Relaxed structures: GeC4

In GeC4, every Ge atom was replaced by Si or Sn. Each began in the structure of GeC4, and the atoms and the lattice relaxed within its symmetry.

GeC4 (R3m), relaxed in PBE (VASP):
{"group": "R3m", "cell": {"a": 2.85, "c": 35.089}, "sites": [["C", "3a", 0, 0, 0.0124], ["C", "3a", 0, 0, 0.1434], ["C", "3a", 0, 0, 0.1864], ["C", "3a", 0, 0, 0.36], ["C", "3a", 0, 0, 0.4036], ["C", "3a", 0, 0, 0.5986], ["C", "3a", 0, 0, 0.7516], ["C", "3a", 0, 0, 0.795], ["Ge", "3a", 0, 0, 0.5436], ["Ge", "3a", 0, 0, 0.9555]]}

SiC4 (R3m), relaxed in PBE (VASP):
{"group": "R3m", "cell": {"a": 2.777, "c": 34.176}, "sites": [["C", "3a", 0, 0, 0.0098], ["C", "3a", 0, 0, 0.1446], ["C", "3a", 0, 0, 0.1895], ["C", "3a", 0, 0, 0.358], ["C", "3a", 0, 0, 0.4029], ["C", "3a", 0, 0, 0.5991], ["C", "3a", 0, 0, 0.7512], ["C", "3a", 0, 0, 0.796], ["Si", "3a", 0, 0, 0.5449], ["Si", "3a", 0, 0, 0.954]]}

SiC4 (R3m), held on the lattice of GeC4, relaxed in PBE (VASP):
{"group": "R3m", "cell": {"a": 2.85, "c": 35.089}, "sites": [["C", "3a", 0, 0, 0.0098], ["C", "3a", 0, 0, 0.1448], ["C", "3a", 0, 0, 0.1896], ["C", "3a", 0, 0, 0.3583], ["C", "3a", 0, 0, 0.4028], ["C", "3a", 0, 0, 0.5992], ["C", "3a", 0, 0, 0.7515], ["C", "3a", 0, 0, 0.7959], ["Si", "3a", 0, 0, 0.5445], ["Si", "3a", 0, 0, 0.9536]]}
